Trigonal Sc3CrS6 from first principles

The starting structure is a calculated one from the Alexandria database (agm002311364).

How was it computed?
r2SCAN: meta-GGA DFT (our DFT code), gave the structure
PBEsol: plane-wave DFT (our DFT code), relaxed for itself
MACE-MPA-0: machine-learned potential, relaxed for itself

Computing times, on virtual CPUs of a shared AMD EPYC server
Method | k-points | One run
r2SCAN (our DFT code) | 5×5×5 | 75 s on 1 CPU
r2SCAN (VASP) | 5×5×5 | not given
PBEsol (our DFT code) | 5×5×5 | 47 s on 1 CPU
r2SCAN+rVV10 (our DFT code) | 5×5×5 | 41 s on 1 CPU
TASK (GPAW) | 5×5×5 | not given
HSEsol (VASP) | 2×2×2 | not given
HSE06 (our DFT code) | 2×2×2 | 40 s on 1 CPU
MACE-MPA-0 | n/a | under 1 s on 1 CPU
PBEsol+DMFT (w2dynamics) | 6×6×6 | not given
One run is the wall time to compute the 10-atom cell from scratch, at fixed geometry with those k-points, plus any analysis of its bands, orbitals and charges, which differs between methods. Semilocal runs correct the energies, forces and stresses of HSEsol (VASP) and HSE06 (our DFT code) for a coarse k-mesh, and a single run's time leaves them out. DMFT's k-points and times are for primitive cells, which can have fewer atoms, and one run covers its bands and all the iterations of its loop.

The formation energy's elemental references include the S8 molecule. Bulk Sc3CrS6 was computed with parallel spins. At its relaxed geometry under PBEsol, the lower of two antiparallel starts ends within 15 meV per magnetic atom, so the true order is left open.

Where are the atoms?
The crystal is trigonal, R-3 (No. 148, hexagonal axes), with a = 6.378 Å, c = 17.187 Å. Its sites are S 18f (0.0332, 0.3516, 0.0832); Sc 3a (0, 0, 0), 6c (0, 0, 0.3163); Cr 3b (0, 0, 1/2).

What is known of its stability?
At 0 K, PBEsol finds no imaginary vibration at the zone centre.

What does the calculation predict?
Method | Formation energy (eV/atom) | Bulk modulus (GPa) | Shear modulus (GPa)
r2SCAN | −1.892 | n/a | n/a
PBEsol | −1.627 | 69 | 45
MACE-MPA-0 | −1.565 | 61 | 42